Crystal record: Cd2HF3 (Pn-3m)

Cd2HF3 was modelled from CaF2 (Fm-3m) by replacing Ca by Cd, then replacing 25% of the F by H in an ordered pattern.

Method
Our DFT code relaxed the cell in r2SCAN, with our DFT code's soft PAW datasets, plane waves to 500 eV, Gaussian smearing of 0.02 eV. That geometry also served for PBE (GPAW) and all-electron PBEsol (FLEUR). A copy was also relaxed with the machine-learned potential PET-MAD-S 1.6.

Computing times, on virtual CPUs of a shared Intel Xeon (Granite Rapids) server
Method | k-points | One run
r2SCAN (our DFT code) | 5×5×5 | 38 s on 1 CPU
r2SCAN (Quantum ESPRESSO) | 5×5×5 | not given
PBE (GPAW) | 5×5×5 | not given
PBEsol (FLEUR) | 5×5×5 | not given
PET-MAD-S 1.6 | n/a | under 1 s on 1 CPU
One run is the wall time to compute the 12-atom cell from scratch, at fixed geometry with those k-points, plus any analysis of its bands, orbitals and charges, which differs between methods.

A machine-learned potential finds that this structure, once disturbed, distorts and gains at least 78 meV per atom.

Structure
Cubic, Pn-3m (No. 224, origin choice 1), with a = 5.353 Å
H 2a (0, 0, 0)
F 6d (0, 0, 1/2)
Cd 4c (1/4, 1/4, 3/4)

Cd has 6 F at 2.32 and 2 H at 2.32 Å.

Properties
Band gap (eV): r2SCAN gives 3.34, PBE gives 2.81, PBEsol gives 2.65
Formation energy (eV/atom): r2SCAN gives −1.746, PET-MAD-S 1.6 gives −1.736
Volume per atom (Å³): r2SCAN gives 12.78, PET-MAD-S 1.6 gives 12.73
Harmonic-mean electron mass (m_e): r2SCAN gives 0.856, PBE gives 0.873, PBEsol gives 0.839
Harmonic-mean hole mass (m_e): r2SCAN gives 0.84, PBE gives 0.83, PBEsol gives 0.82
Mean electronic permittivity: r2SCAN gives 3.31

In r2SCAN the gap is indirect; the valence edge is mainly H s and F p; the conduction edge is mainly Cd s.

Stability
At 0 K, r2SCAN finds it unstable, with imaginary vibration at the zone centre (down to 152i cm⁻¹).